Relaxed structures: Sr2Ag2NiO2Se2

In Sr2Ag2NiO2Se2, every Ag atom was replaced by Na, K or Au. Each began in the structure of Sr2Ag2NiO2Se2, and the atoms and the lattice relaxed within its symmetry.

Sr2Ag2NiO2Se2 (I4/mmm), spin-polarized, relaxed in MS-PBEl (VASP) (doubtful):
{"group": "I4/mmm", "cell": {"a": 4.116, "c": 19.591}, "sites": [["Ag", "4d", 0, 0.5, 0.25], ["Ni", "2a", 0, 0, 0], ["O", "4c", 0, 0.5, 0], ["Se", "4e", 0, 0, 0.1554], ["Sr", "4e", 0, 0, 0.4175]]}

Sr2Na2NiO2Se2 (I4/mmm), spin-polarized, relaxed in r2SCAN (our DFT code) (doubtful):
{"group": "I4/mmm", "cell": {"a": 4.128, "c": 20.109}, "sites": [["Na", "4d", 0, 0.5, 0.25], ["Ni", "2a", 0, 0, 0], ["O", "4c", 0, 0.5, 0], ["Se", "4e", 0, 0, 0.154], ["Sr", "4e", 0, 0, 0.4219]]}

Sr2Au2NiO2Se2 (I4/mmm), spin-polarized, unstable to distortion according to a learned potential, relaxed in r2SCAN (our DFT code) (doubtful):
{"group": "I4/mmm", "cell": {"a": 4.077, "c": 19.412}, "sites": [["Au", "4d", 0, 0.5, 0.25], ["Ni", "2a", 0, 0, 0], ["O", "4c", 0, 0.5, 0], ["Se", "4e", 0, 0, 0.1495], ["Sr", "4e", 0, 0, 0.4175]]}

Sr2Au2NiO2Se2 (I4/mmm), spin-polarized, unstable to distortion according to a learned potential, relaxed in MS-PBEl (VASP) (doubtful):
{"group": "I4/mmm", "cell": {"a": 4.074, "c": 19.556}, "sites": [["Au", "4d", 0, 0.5, 0.25], ["Ni", "2a", 0, 0, 0], ["O", "4c", 0, 0.5, 0], ["Se", "4e", 0, 0, 0.1515], ["Sr", "4e", 0, 0, 0.4159]]}

Sr2Au2NiO2Se2 (I4/mmm), held on the lattice of Sr2Ag2NiO2Se2, spin-polarized, relaxed in PBEsol (our DFT code):
{"group": "I4/mmm", "cell": {"a": 3.957, "c": 19.962}, "sites": [["Au", "4d", 0, 0.5, 0.25], ["Ni", "2a", 0, 0, 0], ["O", "4c", 0, 0.5, 0], ["Se", "4e", 0, 0, 0.1506], ["Sr", "4e", 0, 0, 0.4171]]}

Sr2Au2NiO2Se2 (I4/mmm), held on the lattice of Sr2Ag2NiO2Se2, spin-polarized, relaxed in r2SCAN (our DFT code) (doubtful):
{"group": "I4/mmm", "cell": {"a": 4.085, "c": 19.513}, "sites": [["Au", "4d", 0, 0.5, 0.25], ["Ni", "2a", 0, 0, 0], ["O", "4c", 0, 0.5, 0], ["Se", "4e", 0, 0, 0.1498], ["Sr", "4e", 0, 0, 0.4178]]}
